Relaxed structures: PbCdSn2Se4

In PbCdSn2Se4, one Pb atom in 4 was replaced by Al, In or Sb. All runs used one cell of 32 atoms, in which the atoms and the lattice relaxed.

PbCdSn2Se4 (P-1), relaxed in HSE06:
{"group": "P-1", "cell": {"a": 4.245, "b": 7.294, "c": 7.393, "alpha": 99.86, "beta": 90.04, "gamma": 106.89}, "sites": [["Cd", "1f", 0.5, 0, 0.5], ["Pb", "1a", 0, 0, 0], ["Se", "2i", 0.1196, 0.2383, 0.3903], ["Se", "2i", 0.3765, 0.7522, 0.1459], ["Sn", "2i", 0.2464, 0.4916, 0.74]]}

Al substituting for Pb in PbCdSn2Se4 (P-1), 1 in 4, relaxed in r2SCAN:
{"group": "P-1", "cell": {"a": 9.417, "b": 9.479, "c": 11.128, "alpha": 65.23, "beta": 89.88, "gamma": 72.87}, "sites": [["Al", "1a", 0, 0, 0], ["Cd", "2i", 0.1284, 0.2555, 0.622], ["Cd", "2i", 0.3636, 0.7612, 0.8618], ["Pb", "1f", 0.5, 0, 0.5], ["Pb", "2i", 0.2533, 0.5097, 0.2465], ["Se", "2i", 0.0252, 0.5622, 0.6412], ["Se", "2i", 0.1102, 0.7387, 0.9678], ["Se", "2i", 0.1549, 0.845, 0.2457], ["Se", "2i", 0.1994, 0.9573, 0.5941], ["Se", "2i", 0.2237, 0.0944, 0.8966], ["Se", "2i", 0.373, 0.1879, 0.2001], ["Se", "2i", 0.4085, 0.3067, 0.5502], ["Se", "2i", 0.4377, 0.4599, 0.8383], ["Sn", "2i", 0.0597, 0.1242, 0.3107], ["Sn", "2i", 0.1781, 0.3734, 0.9344], ["Sn", "2i", 0.3086, 0.6157, 0.572], ["Sn", "2i", 0.4329, 0.8836, 0.1788]]}

Al substituting for Pb in PbCdSn2Se4 (P-1), 1 in 4, relaxed in PBEsol:
{"group": "P-1", "cell": {"a": 9.262, "b": 9.315, "c": 11.02, "alpha": 114.67, "beta": 90.42, "gamma": 107.92}, "sites": [["Al", "1a", 0, 0, 0], ["Cd", "2i", 0.1239, 0.7479, 0.6264], ["Cd", "2i", 0.3697, 0.2431, 0.8756], ["Pb", "1f", 0.5, 0, 0.5], ["Pb", "2i", 0.2534, 0.5015, 0.2506], ["Se", "2i", 0.0311, 0.437, 0.6396], ["Se", "2i", 0.0948, 0.2716, 0.9665], ["Se", "2i", 0.1535, 0.1647, 0.2531], ["Se", "2i", 0.2097, 0.0514, 0.6043], ["Se", "2i", 0.2386, 0.9274, 0.9023], ["Se", "2i", 0.3585, 0.8137, 0.2028], ["Se", "2i", 0.4033, 0.6882, 0.5459], ["Se", "2i", 0.454, 0.5477, 0.8475], ["Sn", "2i", 0.0629, 0.8757, 0.3115], ["Sn", "2i", 0.1784, 0.6258, 0.9348], ["Sn", "2i", 0.3105, 0.3731, 0.5659], ["Sn", "2i", 0.4376, 0.126, 0.1795]]}

Al substituting for Pb in PbCdSn2Se4 (P-1), 1 in 4, relaxed in HSE06:
{"group": "P-1", "cell": {"a": 9.401, "b": 9.478, "c": 11.143, "alpha": 114.79, "beta": 90.17, "gamma": 107.18}, "sites": [["Al", "1a", 0, 0, 0], ["Cd", "2i", 0.1331, 0.744, 0.6221], ["Cd", "2i", 0.3661, 0.2459, 0.8605], ["Pb", "1f", 0.5, 0, 0.5], ["Pb", "2i", 0.2539, 0.4916, 0.2475], ["Se", "2i", 0.0249, 0.4385, 0.6401], ["Se", "2i", 0.1097, 0.2609, 0.9678], ["Se", "2i", 0.1566, 0.1541, 0.2443], ["Se", "2i", 0.2017, 0.0418, 0.5965], ["Se", "2i", 0.2221, 0.9062, 0.8985], ["Se", "2i", 0.3692, 0.8095, 0.2008], ["Se", "2i", 0.4093, 0.693, 0.5506], ["Se", "2i", 0.4404, 0.5458, 0.8404], ["Sn", "2i", 0.0566, 0.8784, 0.3095], ["Sn", "2i", 0.177, 0.6266, 0.9349], ["Sn", "2i", 0.3072, 0.3878, 0.5731], ["Sn", "2i", 0.4322, 0.1132, 0.1768]]}

In substituting for Pb in PbCdSn2Se4 (P-1), 1 in 4, relaxed in r2SCAN:
{"group": "P-1", "cell": {"a": 9.41, "b": 9.412, "c": 11.21, "alpha": 75.07, "beta": 65.34, "gamma": 73.07}, "sites": [["Cd", "2i", 0.1234, 0.8769, 0.6272], ["Cd", "2i", 0.372, 0.6277, 0.8769], ["In", "1a", 0, 0, 0], ["Pb", "1h", 0.5, 0.5, 0.5], ["Pb", "2i", 0.2501, 0.7493, 0.2501], ["Se", "2i", 0.0397, 0.7224, 0.9002], ["Se", "2i", 0.1009, 0.1471, 0.7152], ["Se", "2i", 0.146, 0.6048, 0.5414], ["Se", "2i", 0.2023, 0.0357, 0.3563], ["Se", "2i", 0.295, 0.4658, 0.1446], ["Se", "2i", 0.3444, 0.9007, 0.9609], ["Se", "2i", 0.3956, 0.3563, 0.7922], ["Se", "2i", 0.4505, 0.785, 0.6078], ["Sn", "2i", 0.0591, 0.4454, 0.8179], ["Sn", "2i", 0.1854, 0.3049, 0.4389], ["Sn", "2i", 0.3143, 0.192, 0.0634], ["Sn", "2i", 0.4362, 0.0562, 0.687]]}

In substituting for Pb in PbCdSn2Se4 (P-1), 1 in 4, relaxed in PBEsol:
{"group": "P-1", "cell": {"a": 9.3, "b": 9.308, "c": 11.056, "alpha": 90.63, "beta": 114.78, "gamma": 106.99}, "sites": [["Cd", "2i", 0.2489, 0.8776, 0.3724], ["Cd", "2i", 0.249, 0.3727, 0.877], ["In", "1a", 0, 0, 0], ["Pb", "1g", 0, 0.5, 0.5], ["Pb", "2i", 0.4996, 0.2499, 0.2503], ["Se", "2i", 0.0582, 0.7251, 0.1013], ["Se", "2i", 0.0583, 0.2155, 0.6066], ["Se", "2i", 0.1823, 0.1511, 0.2834], ["Se", "2i", 0.1868, 0.6467, 0.7919], ["Se", "2i", 0.3078, 0.0977, 0.9612], ["Se", "2i", 0.3127, 0.6013, 0.4581], ["Se", "2i", 0.4406, 0.0342, 0.6427], ["Se", "2i", 0.4423, 0.5344, 0.1455], ["Sn", "2i", 0.1252, 0.4422, 0.182], ["Sn", "2i", 0.1258, 0.938, 0.685], ["Sn", "2i", 0.3721, 0.3102, 0.5619], ["Sn", "2i", 0.3775, 0.8128, 0.0648]]}

In substituting for Pb in PbCdSn2Se4 (P-1), 1 in 4, relaxed in HSE06:
{"group": "P-1", "cell": {"a": 9.409, "b": 9.43, "c": 11.195, "alpha": 74.92, "beta": 65.27, "gamma": 72.88}, "sites": [["Cd", "2i", 0.1239, 0.8762, 0.6268], ["Cd", "2i", 0.372, 0.6269, 0.8772], ["In", "1a", 0, 0, 0], ["Pb", "1h", 0.5, 0.5, 0.5], ["Pb", "2i", 0.2492, 0.7491, 0.2503], ["Se", "2i", 0.0416, 0.7204, 0.8983], ["Se", "2i", 0.1012, 0.1461, 0.7148], ["Se", "2i", 0.1462, 0.6037, 0.5413], ["Se", "2i", 0.2023, 0.0346, 0.357], ["Se", "2i", 0.2973, 0.4659, 0.1437], ["Se", "2i", 0.3444, 0.9035, 0.9611], ["Se", "2i", 0.3958, 0.3542, 0.792], ["Se", "2i", 0.4505, 0.7835, 0.6089], ["Sn", "2i", 0.0601, 0.4442, 0.8177], ["Sn", "2i", 0.1853, 0.3043, 0.4382], ["Sn", "2i", 0.3147, 0.1919, 0.0631], ["Sn", "2i", 0.4364, 0.0557, 0.6865]]}

Sb substituting for Pb in PbCdSn2Se4 (P-1), 1 in 4, relaxed in r2SCAN:
{"group": "P-1", "cell": {"a": 9.403, "b": 9.434, "c": 11.185, "alpha": 74.61, "beta": 66.17, "gamma": 72.78}, "sites": [["Cd", "2i", 0.1237, 0.8728, 0.6243], ["Cd", "2i", 0.3722, 0.6259, 0.8766], ["Pb", "1h", 0.5, 0.5, 0.5], ["Pb", "2i", 0.2519, 0.7499, 0.2494], ["Sb", "1a", 0, 0, 0], ["Se", "2i", 0.0366, 0.7341, 0.8976], ["Se", "2i", 0.0993, 0.1571, 0.7215], ["Se", "2i", 0.1437, 0.5988, 0.542], ["Se", "2i", 0.1989, 0.0336, 0.3602], ["Se", "2i", 0.2994, 0.4641, 0.1463], ["Se", "2i", 0.3393, 0.9042, 0.9609], ["Se", "2i", 0.3912, 0.3558, 0.7943], ["Se", "2i", 0.4442, 0.7859, 0.6107], ["Sn", "2i", 0.0616, 0.4386, 0.8126], ["Sn", "2i", 0.1885, 0.307, 0.4344], ["Sn", "2i", 0.3081, 0.1934, 0.0644], ["Sn", "2i", 0.4383, 0.0552, 0.6862]]}

Sb substituting for Pb in PbCdSn2Se4 (P-1), 1 in 4, relaxed in PBEsol:
{"group": "P-1", "cell": {"a": 9.29, "b": 9.335, "c": 11.034, "alpha": 74.82, "beta": 65.9, "gamma": 72.73}, "sites": [["Cd", "2i", 0.1245, 0.8748, 0.6242], ["Cd", "2i", 0.3724, 0.625, 0.8762], ["Pb", "1h", 0.5, 0.5, 0.5], ["Pb", "2i", 0.2513, 0.7494, 0.2504], ["Sb", "1a", 0, 0, 0], ["Se", "2i", 0.0405, 0.7311, 0.8976], ["Se", "2i", 0.0999, 0.1545, 0.7215], ["Se", "2i", 0.1438, 0.598, 0.5418], ["Se", "2i", 0.1997, 0.0336, 0.3583], ["Se", "2i", 0.2999, 0.4642, 0.1466], ["Se", "2i", 0.3418, 0.9052, 0.9613], ["Se", "2i", 0.3921, 0.3522, 0.7929], ["Se", "2i", 0.4471, 0.785, 0.6089], ["Sn", "2i", 0.0573, 0.4388, 0.8157], ["Sn", "2i", 0.1918, 0.3112, 0.4352], ["Sn", "2i", 0.3102, 0.1873, 0.0658], ["Sn", "2i", 0.4423, 0.0618, 0.684]]}

Sb substituting for Pb in PbCdSn2Se4 (P-1), 1 in 4, relaxed in HSE06:
{"group": "P-1", "cell": {"a": 9.414, "b": 9.436, "c": 11.171, "alpha": 74.67, "beta": 65.94, "gamma": 72.57}, "sites": [["Cd", "2i", 0.1236, 0.8724, 0.624], ["Cd", "2i", 0.3733, 0.626, 0.8757], ["Pb", "1h", 0.5, 0.5, 0.5], ["Pb", "2i", 0.2516, 0.7497, 0.2495], ["Sb", "1a", 0, 0, 0], ["Se", "2i", 0.0353, 0.7349, 0.8987], ["Se", "2i", 0.098, 0.1561, 0.724], ["Se", "2i", 0.1437, 0.5986, 0.5416], ["Se", "2i", 0.1992, 0.0336, 0.3595], ["Se", "2i", 0.2987, 0.4636, 0.1471], ["Se", "2i", 0.3365, 0.9041, 0.9619], ["Se", "2i", 0.3918, 0.3551, 0.7936], ["Se", "2i", 0.4436, 0.7857, 0.6102], ["Sn", "2i", 0.062, 0.4384, 0.8136], ["Sn", "2i", 0.1876, 0.3071, 0.4338], ["Sn", "2i", 0.308, 0.1931, 0.0644], ["Sn", "2i", 0.4371, 0.0546, 0.6867]]}
